Relaxed structures: Li4NI

One point defect at a time was put into Li4NI: Li vacancy (6-fold site); I vacancy; H interstitial. The perfect cell has 24 atoms. Its lattice was held, and the atoms relaxed.

A neutral Li vacancy (6-fold site) in Li4NI (R-3m), 24-atom cell, spin-polarized, relaxed in PBE (VASP):
{"group": "R3m", "cell": {"a": 7.745, "c": 21.86}, "sites": [["I", "3a", 0, 0, 0.4883], ["I", "9b", 0.1669, 0.3338, 0.8366], ["Li", "3a", 0, 0, 0.0898], ["Li", "3a", 0, 0, 0.6636], ["Li", "3a", 0, 0, 0.9156], ["Li", "9b", 0.1751, 0.3501, 0.4195], ["Li", "9b", 0.176, 0.352, 0.6692], ["Li", "9b", 0.1765, 0.353, 0.2447], ["Li", "9b", 0.2142, 0.4284, 0.9977], ["N", "3a", 0, 0, 0.0028], ["N", "9b", 0.1763, 0.3526, 0.3322]]}

A neutral I vacancy in Li4NI (R-3m), 24-atom cell, spin-polarized, relaxed in PBE (VASP):
{"group": "R-3m", "cell": {"a": 7.745, "c": 21.86}, "sites": [["I", "9d", 0, 0.5, 0.5], ["Li", "6c", 0, 0, 0.0868], ["Li", "6c", 0, 0, 0.3365], ["Li", "18h", 0.0001, 0.5, 0.3399], ["Li", "18h", 0.0117, 0.5059, 0.0873], ["N", "3a", 0, 0, 0], ["N", "9e", 0, 0.5, 0]]}

A neutral H interstitial in Li4NI (R-3m), 24-atom cell, spin-polarized, relaxed in PBE (VASP):
25
Lattice="-7.7452 0 0 3.8726 6.7076 0 3.8726 2.2359 -7.2867" pbc="T T T"
N -0.486 2.237 -7.271
N 2.042 5.607 -7.245
N -0.015 8.724 -7.218
H 0.551 2.328 -7.14
Li -0.079 4.339 -7.13
N -1.751 5.537 -7.149
Li 6.043 7.57 -7.011
Li 1.77 7.828 -6.76
Li 4.082 5.233 -6.662
Li -4.036 2.224 -5.326
Li -0.178 2.253 -5.285
Li 1.809 5.419 -5.348
Li -1.623 5.565 -5.235
I -3.854 4.436 -3.708
I 1.794 1.119 -3.641
I 1.86 7.738 -3.593
I -0.001 4.443 -3.356
Li -2.02 3.199 -1.874
Li -0.231 6.926 -1.93
Li 1.988 3.301 -1.762
Li 3.891 6.503 -1.835
Li -0.438 4.738 -0.594
Li -3.71 4.312 -0.175
Li -6.09 1.125 -0.067
Li -1.32 1.323 -0.085
